TaNbAg2 (Pmma)

TaNbAg2 was modelled from TaAu (Cmme) by replacing Au by Ag, then making a 1 + 1 superlattice of Ta and Nb (100) planes ({001} on the underlying tetragonal axes).

Method
Structure relaxed by r2SCAN in the program VASP. Relaxed separately: PBEsol (Quantum ESPRESSO) and the machine-learned potential MACE-MPA-0.

Computing times, on virtual CPUs of a shared Intel Xeon server
Method | k-points | One run
r2SCAN (VASP) | 10×8×4 | not given
r2SCAN (GPAW) | 10×8×4 | 5.2 min on 8 CPUs
PBEsol (Quantum ESPRESSO) | 10×8×4 | not given
SCAN (VASP) | 10×8×4 | not given
MACE-MPA-0 | n/a | under 1 s on 1 CPU
One run is the wall time to compute the 8-atom cell from scratch, at fixed geometry with those k-points, plus any analysis of its bands, orbitals and charges, which differs between methods.

The density of states is a broadened average over interpolated bands, and can be 20% or more from the value at the Fermi level itself. The k-mesh alone can make changes of about 3% in the density of states, so its trend here is hardly resolved.

Structure
{"space_group": "Pmma (No. 51)", "abc_angstrom": [4.398, 3.488, 9.186], "angles": [90, 90, 90], "sites": [["Nb", "2e", 0.75, 0, 0.1263], ["Ta", "2f", 0.25, 0.5, 0.1172], ["Ag", "2e", 0.25, 0, 0.3726], ["Ag", "2f", 0.25, 0.5, 0.6212]]}

Properties
Formation energy (eV/atom): r2SCAN gives 0.110, PBEsol gives 0.084, MACE-MPA-0 gives 0.086
Volume per atom (Å³): r2SCAN gives 17.61, PBEsol gives 17.06, MACE-MPA-0 gives 18.10
Bulk modulus (GPa): MACE-MPA-0 gives 127
Density of states within 0.4 eV of E_F (states/eV per atom): r2SCAN gives 0.64, PBEsol gives 0.64

It has no band gap in r2SCAN, and the states at the Fermi level are mainly Nb d and Ta d.

Stability
At 0 K, MACE-MPA-0 finds no imaginary vibration in a supercell of 64 atoms. In r2SCAN it is unstable against its elements.